Relaxed structures: Hf2ZrS3Se3

In a sheet of Hf2ZrS3Se3, every Zr atom was replaced by Ti or Sn. Each began in the structure of Hf2ZrS3Se3, and the atoms and the in-plane lattice relaxed within its symmetry.

A sheet of Hf2ZrS3Se3, relaxed in LDA (VASP):
9
Lattice="1.8182 9.4294 0 -3.6364 0 0 0 0 16.2252" pbc="T T F"
Se -1.818 1.087 6.508
Se -1.818 7.295 6.529
S 0 4.186 6.743
Zr 0 0.007 8.14
Hf -1.818 3.147 8.137
Hf 0 6.277 8.127
S 0 2.1 9.539
S 0 8.372 9.518
Se -1.818 5.246 9.734

A sheet of Hf2ZrS3Se3, relaxed in PBEsol (CP2K):
9
Lattice="1.834 9.5096 0 -3.6679 0 0 0 0 16.2252" pbc="T T F"
Se -1.834 1.11 6.475
Se -1.834 7.344 6.503
S 0 4.222 6.741
Zr 0 0.006 8.123
Hf -1.834 3.174 8.149
Hf 0 6.331 8.135
S 0 8.45 9.527
S 0 2.11 9.556
Se -1.834 5.293 9.767

A sheet of Hf2TiS3Se3, relaxed in PBE (GPAW):
9
Lattice="1.8237 9.4455 0 -3.6474 0 0 0 0 16.2112" pbc="T T F"
Se -1.824 0.994 6.507
Se -1.824 7.395 6.521
S 0 4.209 6.695
Ti 0 0.004 8.115
Hf -1.824 3.105 8.101
Hf 0 6.324 8.142
S 0 8.506 9.441
S 0 2.002 9.504
Se -1.824 5.244 9.772

A sheet of Hf2TiS3Se3, relaxed in LDA (VASP):
9
Lattice="1.7776 9.2038 0 -3.5552 0 0 0 0 16.2112" pbc="T T F"
Se -1.778 0.965 6.521
Se -1.778 7.208 6.535
S 0 4.104 6.701
Ti 0 0.003 8.112
Hf -1.778 3.023 8.101
Hf 0 6.163 8.143
S 0 8.293 9.434
S 0 1.951 9.497
Se -1.778 5.106 9.755

A sheet of Hf2TiS3Se3, relaxed in PBEsol (CP2K):
9
Lattice="1.7955 9.2914 0 -3.591 0 0 0 0 16.2112" pbc="T T F"
Se -1.796 0.987 6.497
Se -1.796 7.265 6.512
S 0 4.141 6.698
Ti 0 0.001 8.103
Hf -1.796 3.054 8.11
Hf 0 6.22 8.147
S 0 8.371 9.44
S 0 1.968 9.509
Se -1.796 5.16 9.783

A sheet of Hf2SnS3Se3, relaxed in PBE (GPAW):
9
Lattice="1.8644 9.7631 0 -3.7288 0 0 0 0 16.2463" pbc="T T F"
Se -1.864 7.49 6.406
Se -1.864 1.215 6.522
S 0 4.251 6.818
Hf 0 6.455 8.012
Sn -1.864 9.741 8.017
Hf -1.864 3.296 8.35
S 0 8.662 9.447
S 0 2.152 9.636
Se -1.864 5.552 9.748

A sheet of Hf2SnS3Se3, relaxed in LDA (VASP):
9
Lattice="1.8227 9.5303 0 -3.6453 0 0 0 0 16.2463" pbc="T T F"
Se -1.823 7.317 6.399
Se -1.823 1.207 6.553
S 0 4.117 6.837
Hf 0 6.295 7.973
Sn -1.823 9.512 8.027
Hf -1.823 3.223 8.378
S 0 8.433 9.432
S 0 2.095 9.648
Se -1.823 5.452 9.708

A sheet of Hf2SnS3Se3, relaxed in PBEsol (CP2K):
9
Lattice="1.8472 9.6451 0 -3.6943 0 0 0 0 16.2463" pbc="T T F"
Se -1.847 7.361 6.382
Se -1.847 1.247 6.502
S 0 4.191 6.833
Hf 0 6.369 8.015
Sn -1.847 9.612 7.985
Hf -1.847 3.262 8.372
S 0 8.534 9.457
S 0 2.149 9.656
Se -1.847 5.502 9.752

A sheet of Hf2TiS3Se3, held on the lattice of Hf2ZrS3Se3, relaxed in PBE (GPAW):
9
Lattice="1.8607 9.6536 0 -3.7215 0 0 0 0 16.2252" pbc="T T F"
Se -1.861 1.013 6.561
Se -1.861 7.563 6.576
S 0 4.301 6.746
Hf -1.861 3.172 8.111
Ti 0 0.008 8.154
Hf 0 6.461 8.157
S 0 8.687 9.43
S 0 2.051 9.488
Se -1.861 5.359 9.753

A sheet of Hf2TiS3Se3, held on the lattice of Hf2ZrS3Se3, relaxed in LDA (VASP):
9
Lattice="1.8189 9.425 0 -3.6378 0 0 0 0 16.2252" pbc="T T F"
Se -1.819 0.982 6.58
Se -1.819 7.388 6.594
S 0 4.201 6.756
Hf -1.819 3.095 8.109
Ti 0 0.008 8.153
Hf 0 6.31 8.156
S 0 8.484 9.42
S 0 2.004 9.476
Se -1.819 5.228 9.73

A sheet of Hf2TiS3Se3, held on the lattice of Hf2ZrS3Se3, relaxed in PBEsol (CP2K):
9
Lattice="1.8334 9.5066 0 -3.6667 0 0 0 0 16.2252" pbc="T T F"
Se -1.833 1.005 6.55
Se -1.833 7.439 6.566
S 0 4.236 6.749
Ti 0 0.006 8.14
Hf -1.833 3.124 8.12
Hf 0 6.363 8.162
S 0 8.558 9.429
S 0 2.018 9.493
Se -1.833 5.278 9.765
